Computed properties of Sr2CaWO6 (C2/m)

This crystal was derived from Ba2CaWO6 (C2/m) by replacing Ba by Sr.

Structure relaxed by r2SCAN in our DFT code. Relaxed separately: the hybrid HSE06 (our DFT code) and PBEsol (our DFT code).

Computing times, on virtual CPUs of a shared AMD EPYC server
Method | k-points | One run
r2SCAN (our DFT code) | 5×5×5 | 44 s on 1 CPU
PBEsol (our DFT code) | 5×5×5 | 30 s on 1 CPU
r2SCAN+rVV10 (our DFT code) | 5×5×5 | 42 s on 2 CPUs
r2SCAN-L (VASP) | 5×5×5 | not given
HSE06 (our DFT code) | 3×3×3 | 37 s on 1 CPU
One run is the wall time to compute the 10-atom cell from scratch, at fixed geometry with those k-points, plus any analysis of its bands, orbitals and charges, which differs between methods. Semilocal runs correct the energies, forces and stresses of HSE06 (our DFT code) for a coarse k-mesh, and a single run's time leaves them out.

A machine-learned potential finds that this structure, once disturbed, distorts and gains at least 10 meV per atom. Spin-orbit coupling is left out of the properties listed below, though the crystal holds W. The HSE06 k-mesh is coarse, which can put its gap about 0.05 eV off.

The crystal is monoclinic (C2/m). Its primitive cell in fractional coordinates:
a, b, c = 5.765, 5.765, 5.857 Å; α, β, γ = 119.56°, 119.56°, 60.29°
O 0.2753 0.2753 0.1858
O 0.7247 0.7247 0.8142
O 0.7834 0.3173 0.3253
O 0.2166 0.6827 0.6747
O 0.6827 0.2166 0.6747
O 0.3173 0.7834 0.3253
Ca 0 0 0
Sr 0.2473 0.2473 0.7343
Sr 0.7527 0.7527 0.2657
W 0.5 0.5 0.5

Sr has 5 O at 2.50 to 2.61 Å; Ca has 6 O at 2.28 to 2.30 Å; W has 6 O at 1.92 Å.

Band gap (eV): r2SCAN gives 3.49, HSE06 gives 4.59, PBEsol gives 3.04
Formation energy (eV/atom): r2SCAN gives −3.051, HSE06 gives −2.833, PBEsol gives −2.881
Volume per atom (Å³): r2SCAN gives 13.88, HSE06 gives 13.87, PBEsol gives 13.69
Mean static permittivity: r2SCAN gives 23.9, PBEsol gives 27.1
Bulk modulus (GPa): HSE06 gives 124, PBEsol gives 124
Harmonic-mean electron mass (m_e): r2SCAN gives 1.006, HSE06 gives 0.950, PBEsol gives 0.941

In r2SCAN the gap is indirect; the valence edge is mainly O p; the conduction edge is mainly W d.

A sample of this composition has been made, with a cell that fits P21/c (Andrews et al., 2015).

At 0 K, r2SCAN finds no imaginary vibration at the zone centre.